Computed properties of Nb3Ru5CoAl3 (Pm)

This crystal was modelled from Nb3Ru5IrAl3 (Pm; itself made from RuAl by substitution) by replacing Ir by Co.

The geometry is from PBEsol (VASP, 450 eV cutoff) under symmetry constraints. Values from the machine-learned potential SevenNet-l3i5 follow a separate relaxation.

Computing times, on virtual CPUs of a shared Intel Xeon server
Method | k-points | One run
PBEsol (VASP) | 5×10×4 | 3 min on 12 CPUs
SevenNet-l3i5 | n/a | under 1 s on 1 CPU
One run is the wall time to compute the 12-atom cell from scratch, at fixed geometry with those k-points, plus any analysis of its bands, orbitals and charges, which differs between methods.

The density of states is a broadened average over interpolated bands, and can be 20% or more from the value at the Fermi level itself. The spins were started parallel, and another order may lie lower. The k-mesh alone can make changes of about 3% in the density of states, so its trend here is hardly resolved.

The crystal is monoclinic (Pm). Its primitive cell in extended XYZ format, in Å:
12
Lattice="6.7242 0 0.0412 0 3.0785 0 -2.5884 0 8.1657" pbc="T T T"
Al -1.249 0 4.118
Al 0.089 0 6.76
Al 4.042 0 1.392
Nb 0.009 0 0
Nb 1.368 0 2.769
Nb 2.722 0 5.456
Ru 6.041 1.539 2.126
Ru -1.895 1.539 6.096
Ru 2.071 1.539 7.51
Ru 2.059 1.539 0.668
Ru 3.426 1.539 3.432
Co 0.705 1.539 4.789

At 0 K, SevenNet-l3i5 finds no imaginary vibration in a supercell of 24 atoms.

Property | PBEsol | SevenNet-l3i5
Formation energy (eV/atom) | −0.517 | −0.509
Spin moment per atom (μB) | 0.05 | n/a
Volume per atom (Å³) | 14.11 | 14.59
Bulk modulus (GPa) | n/a | 252
Density of states within 0.4 eV of E_F (states/eV per atom) | 0.52 | n/a

It has no band gap in PBEsol, and the states at the Fermi level are mainly Nb d, Ru d and Co d.